Relaxed structures: Ga2Al2NP3

In Ga2Al2NP3, every Al atom was replaced by B or Sb. Each began in the structure of Ga2Al2NP3, and the atoms and the lattice relaxed within its symmetry.

Ga2B2NP3 (P3m1), unstable to distortion according to a learned potential, relaxed in PBEsol (VASP):
{"group": "P3m1", "cell": {"a": 3.376, "c": 11.359}, "sites": [["B", "1b", "1/3", "2/3", 0.9779], ["B", "1c", "2/3", "1/3", 0.7512], ["Ga", "1b", "1/3", "2/3", 0.5417], ["Ga", "1c", "2/3", "1/3", 0.2455], ["N", "1b", "1/3", "2/3", 0.7109], ["P", "1b", "1/3", "2/3", 0.1511], ["P", "1c", "2/3", "1/3", 0.4459], ["P", "1c", "2/3", "1/3", 0.9237]]}

Ga2Sb2NP3 (P3m1), unstable to distortion according to a learned potential, relaxed in PBEsol (VASP):
{"group": "P3m1", "cell": {"a": 3.81, "c": 13.687}, "sites": [["Ga", "1b", "1/3", "2/3", 0.5132], ["Ga", "1c", "2/3", "1/3", 0.2799], ["N", "1b", "1/3", "2/3", 0.659], ["P", "1b", "1/3", "2/3", 0.223], ["P", "1c", "2/3", "1/3", 0.4562], ["P", "1c", "2/3", "1/3", 0.9032], ["Sb", "1b", "1/3", "2/3", 0.011], ["Sb", "1c", "2/3", "1/3", 0.7026]]}

Ga2Sb2NP3 (P3m1), held on the lattice of Ga2Al2NP3, relaxed in r2SCAN (VASP):
{"group": "P3m1", "cell": {"a": 3.673, "c": 12.146}, "sites": [["Ga", "1b", "1/3", "2/3", 0.5123], ["Ga", "1c", "2/3", "1/3", 0.2744], ["N", "1b", "1/3", "2/3", 0.6716], ["P", "1b", "1/3", "2/3", 0.2232], ["P", "1c", "2/3", "1/3", 0.4596], ["P", "1c", "2/3", "1/3", 0.8956], ["Sb", "1b", "1/3", "2/3", 0.0122], ["Sb", "1c", "2/3", "1/3", 0.699]]}

Ga2Sb2NP3 (P3m1), held on the lattice of Ga2Al2NP3, relaxed in PBEsol (VASP):
{"group": "P3m1", "cell": {"a": 3.668, "c": 12.136}, "sites": [["Ga", "1b", "1/3", "2/3", 0.5124], ["Ga", "1c", "2/3", "1/3", 0.2743], ["N", "1b", "1/3", "2/3", 0.6714], ["P", "1b", "1/3", "2/3", 0.2227], ["P", "1c", "2/3", "1/3", 0.4592], ["P", "1c", "2/3", "1/3", 0.8963], ["Sb", "1b", "1/3", "2/3", 0.0131], ["Sb", "1c", "2/3", "1/3", 0.6987]]}
